Relaxed structures: CuAlO2

The amount of Rh in CuAlO2 was varied, by putting it in place of one Cu atom in cells of 72, 32 and 16 atoms. In each cell the atoms and the lattice relaxed.

Rh substituting for Cu in CuAlO2 (P63/mmc), 5.56% Rh, relaxed in r2SCAN:
{"group": "P-6m2", "cell": {"a": 8.528, "c": 11.341}, "sites": [["Al", "6n", 0.2222, 0.4445, 0.2501], ["Al", "6n", 0.2222, 0.1111, 0.2532], ["Al", "6n", 0.5554, 0.1108, 0.2494], ["Cu", "1c", "1/3", "2/3", 0], ["Cu", "1e", "2/3", "1/3", 0], ["Cu", "3k", 0.1112, 0.5556, 0.5], ["Cu", "3k", 0.1141, 0.2281, 0.5], ["Cu", "3k", 0.4467, 0.2233, 0.5], ["Cu", "6l", 0.3215, 0.0003, 0], ["O", "2g", 0, 0, 0.1768], ["O", "2h", "1/3", "2/3", 0.1638], ["O", "2i", "2/3", "1/3", 0.1637], ["O", "6n", 0.1111, 0.5556, 0.3348], ["O", "6n", 0.1129, 0.2258, 0.3376], ["O", "6n", 0.4456, 0.2228, 0.3353], ["O", "12o", 0.3324, 0.0001, 0.1649], ["Rh", "1a", 0, 0, 0]]}

Rh substituting for Cu in CuAlO2 (P63/mmc), 5.56% Rh, relaxed in PBEsol:
{"group": "P-6m2", "cell": {"a": 8.541, "c": 11.312}, "sites": [["Al", "6n", 0.2222, 0.4444, 0.25], ["Al", "6n", 0.2223, 0.1112, 0.2531], ["Al", "6n", 0.5554, 0.1108, 0.2493], ["Cu", "1c", "1/3", "2/3", 0], ["Cu", "1e", "2/3", "1/3", 0], ["Cu", "3k", 0.1112, 0.5556, 0.5], ["Cu", "3k", 0.1141, 0.2282, 0.5], ["Cu", "3k", 0.4467, 0.2234, 0.5], ["Cu", "6l", 0.3204, 0.0003, 0], ["O", "2g", 0, 0, 0.1759], ["O", "2h", "1/3", "2/3", 0.1634], ["O", "2i", "2/3", "1/3", 0.1632], ["O", "6n", 0.1111, 0.5555, 0.3353], ["O", "6n", 0.1128, 0.2256, 0.3379], ["O", "6n", 0.4457, 0.2228, 0.3358], ["O", "12o", 0.3325, 0.0001, 0.1645], ["Rh", "1a", 0, 0, 0]]}

Rh substituting for Cu in CuAlO2 (P63/mmc), 12.5% Rh, relaxed in r2SCAN:
{"group": "P-6m2", "cell": {"a": 5.671, "c": 11.401}, "sites": [["Al", "2h", "1/3", "2/3", 0.2507], ["Al", "6n", 0.333, 0.1665, 0.2524], ["Cu", "1f", "2/3", "1/3", 0.5], ["Cu", "3j", 0.5003, 0.0007, 0], ["Cu", "3k", 0.1692, 0.3385, 0.5], ["O", "2g", 0, 0, 0.1756], ["O", "2i", "2/3", "1/3", 0.3359], ["O", "6n", 0.1686, 0.3372, 0.3371], ["O", "6n", 0.5001, 0.0002, 0.1648], ["Rh", "1a", 0, 0, 0]]}

Rh substituting for Cu in CuAlO2 (P63/mmc), 12.5% Rh, relaxed in PBEsol:
{"group": "P-6m2", "cell": {"a": 5.677, "c": 11.373}, "sites": [["Al", "2h", "1/3", "2/3", 0.2507], ["Al", "6n", 0.3331, 0.1666, 0.2523], ["Cu", "1f", "2/3", "1/3", 0.5], ["Cu", "3j", 0.5003, 0.0006, 0], ["Cu", "3k", 0.1693, 0.3386, 0.5], ["O", "2g", 0, 0, 0.1749], ["O", "2i", "2/3", "1/3", 0.3364], ["O", "6n", 0.1685, 0.337, 0.3375], ["O", "6n", 0.5001, 0.0003, 0.1644], ["Rh", "1a", 0, 0, 0]]}

Rh substituting for Cu in CuAlO2 (P63/mmc), 25% Rh, spin-polarized, relaxed in r2SCAN:
16
Lattice="2.8241 0 0 -1.412 2.4457 0 0 0 22.982" pbc="T T T"
O 0 1.63 0.834
Rh 0 1.63 2.873
O 0 1.63 4.912
Al 0 0 5.871
O 1.412 0.815 6.845
Cu 1.412 0.815 8.704
O 1.412 0.815 10.565
Al 0 0 11.534
O 0 1.63 12.502
Cu 0 1.63 14.364
O 0 1.63 16.225
Al 0 0 17.194
O 1.412 0.815 18.162
Cu 1.412 0.815 20.024
O 1.412 0.815 21.883
Al 0 0 22.856

Rh substituting for Cu in CuAlO2 (P63/mmc), 25% Rh, spin-polarized, relaxed in PBEsol:
16
Lattice="2.8264 0 0 -1.4132 2.4477 0 0 0 22.9213" pbc="T T T"
O 0 1.632 0.845
Rh 0 1.632 2.865
O 0 1.632 4.885
Al 0 0 5.85
O 1.413 0.816 6.825
Cu 1.413 0.816 8.677
O 1.413 0.816 10.529
Al 0 0 11.501
O 0 1.632 12.473
Cu 0 1.632 14.326
O 0 1.632 16.178
Al 0 0 17.15
O 1.413 0.816 18.122
Cu 1.413 0.816 19.975
O 1.413 0.816 21.826
Al 0 0 22.801
